Relaxed structures: Ga2PSb

The outermost plane of Sb on both faces of a (11-20) film of Ga2PSb was replaced by As or Bi. The film has 16 atoms in its cell. They relaxed, at the in-plane lattice that an earlier step gave it.

A (11-20) film of Ga2PSb, about 8 Å thick, relaxed in PBE (VASP):
16
Lattice="6.8357 0 0 0 7.1557 0 0 0 19.1971" pbc="T T F"
Sb 0.894 3.429 5.972
P 4.313 5.975 6.624
Ga 6.58 5.56 6.972
Ga 3.264 3.916 7.086
Ga 6.762 2.523 8.325
Sb 0.935 0.068 8.638
P 4.355 2.384 8.559
Ga 3.661 7.154 8.598
Sb 0.935 3.646 10.559
Ga 3.661 3.576 10.599
P 4.355 5.962 10.638
Ga 6.762 6.101 10.872
Ga 3.264 0.339 12.111
Ga 6.58 1.982 12.225
P 4.313 2.397 12.573
Sb 0.894 7.007 13.225

A (11-20) film of Ga2PSb, about 8 Å thick, with As for the outermost Sb, relaxed in PBE (VASP):
16
Lattice="6.8357 0 0 0 7.1557 0 0 0 20.2541" pbc="T T F"
As 0.912 3.503 6.774
P 4.321 5.926 7.166
Ga 6.59 5.496 7.54
Ga 3.178 3.93 7.678
Ga 6.785 2.551 8.881
Sb 0.942 0.082 9.118
P 4.358 2.379 9.069
Ga 3.677 7.141 9.128
Ga 3.677 3.563 11.126
Sb 0.942 3.66 11.136
P 4.358 5.957 11.185
Ga 6.785 6.129 11.373
Ga 3.178 0.352 12.576
Ga 6.59 1.918 12.714
P 4.321 2.348 13.088
As 0.912 7.081 13.48

A (11-20) film of Ga2PSb, about 8 Å thick, with Bi for the outermost Sb, relaxed in PBE (VASP):
16
Lattice="6.8357 0 0 0 7.1557 0 0 0 20.2541" pbc="T T F"
Bi 0.881 3.393 6.376
P 4.312 5.991 7.157
Ga 6.581 5.572 7.494
Ga 3.287 3.91 7.592
Ga 6.756 2.523 8.843
Ga 3.657 0.007 9.131
P 4.354 2.388 9.095
Sb 0.935 0.069 9.182
Sb 0.935 3.646 11.072
Ga 3.657 3.585 11.123
P 4.354 5.966 11.159
Ga 6.756 6.1 11.411
Ga 3.287 0.333 12.662
Ga 6.581 1.994 12.76
P 4.312 2.413 13.097
Bi 0.881 6.971 13.879
